Relaxed structures: CrTiHfN3

In CrTiHfN3, a fraction x of the Ti atoms was replaced by Nb. Every composition used one cell of 12 atoms with 2 of these sites, and the atoms and the lattice relaxed.

CrTiHfN3 (started in Imm2), spin-polarized, relaxed in HSE06:
{"group": "C2", "cell": {"a": 5.331, "b": 9.125, "c": 3.052, "beta": 124.91}, "sites": [["Cr", "2a", 0, 0.3314, 0], ["Hf", "2a", 0, 0.9962, 0], ["N", "2b", 0, 0.1731, 0.5], ["N", "2b", 0, 0.4978, 0.5], ["N", "2b", 0, 0.8282, 0.5], ["Ti", "2a", 0, 0.6732, 0]]}

Cr2TiNbHf2N6 (C2), spin-polarized, unstable to distortion according to a learned potential, relaxed in PBEsol:
{"group": "C2", "cell": {"a": 5.307, "b": 9.1, "c": 5.307, "beta": 109.66}, "sites": [["Cr", "2a", 0, 0.6722, 0], ["Cr", "2b", 0, 0.1745, 0.5], ["Hf", "2a", 0, 0.002, 0], ["Hf", "2b", 0, 0.5029, 0.5], ["N", "4c", 0.2445, 0.1681, 0.2458], ["N", "4c", 0.2452, 0.3247, 0.7543], ["N", "4c", 0.2467, 0.5055, 0.2473], ["Nb", "2b", 0, 0.826, 0.5], ["Ti", "2a", 0, 0.3258, 0]]}

Cr2TiNbHf2N6 (C2), spin-polarized, unstable to distortion according to a learned potential, relaxed in HSE06:
{"group": "C2", "cell": {"a": 5.41, "b": 9.222, "c": 5.374, "beta": 110.16}, "sites": [["Cr", "2a", 0, 0.6698, 0], ["Cr", "2b", 0, 0.1692, 0.5], ["Hf", "2a", 0, 0.004, 0], ["Hf", "2b", 0, 0.505, 0.5], ["N", "4c", 0.2304, 0.1653, 0.2619], ["N", "4c", 0.2372, 0.3286, 0.7578], ["N", "4c", 0.2463, 0.5067, 0.2469], ["Nb", "2b", 0, 0.8282, 0.5], ["Ti", "2a", 0, 0.3226, 0]]}

CrNbHfN3 (Imm2), spin-polarized, relaxed in r2SCAN:
{"group": "Imm2", "cell": {"a": 3.084, "b": 4.416, "c": 9.332}, "sites": [["Cr", "2a", 0, 0, 0.6688], ["Hf", "2a", 0, 0, 0.0014], ["N", "2b", 0, 0.5, 0.0121], ["N", "2b", 0, 0.5, 0.3249], ["N", "2b", 0, 0.5, 0.6637], ["Nb", "2a", 0, 0, 0.3291]]}

CrNbHfN3 (started in Imm2), spin-polarized, relaxed in PBEsol:
{"group": "C2", "cell": {"a": 5.334, "b": 9.185, "c": 3.063, "beta": 125.02}, "sites": [["Cr", "2a", 0, 0.673, 0], ["Hf", "2a", 0, 0.0009, 0], ["N", "2b", 0, 0.1644, 0.5], ["N", "2b", 0, 0.5102, 0.5], ["N", "2b", 0, 0.824, 0.5], ["Nb", "2a", 0, 0.3275, 0]]}

CrNbHfN3 (Imm2), spin-polarized, relaxed in HSE06:
{"group": "Imm2", "cell": {"a": 3.074, "b": 4.399, "c": 9.336}, "sites": [["Cr", "2a", 0, 0, 0.6678], ["Hf", "2a", 0, 0, 0.0008], ["N", "2b", 0, 0.5, 0.0124], ["N", "2b", 0, 0.5, 0.324], ["N", "2b", 0, 0.5, 0.6645], ["Nb", "2a", 0, 0, 0.3305]]}
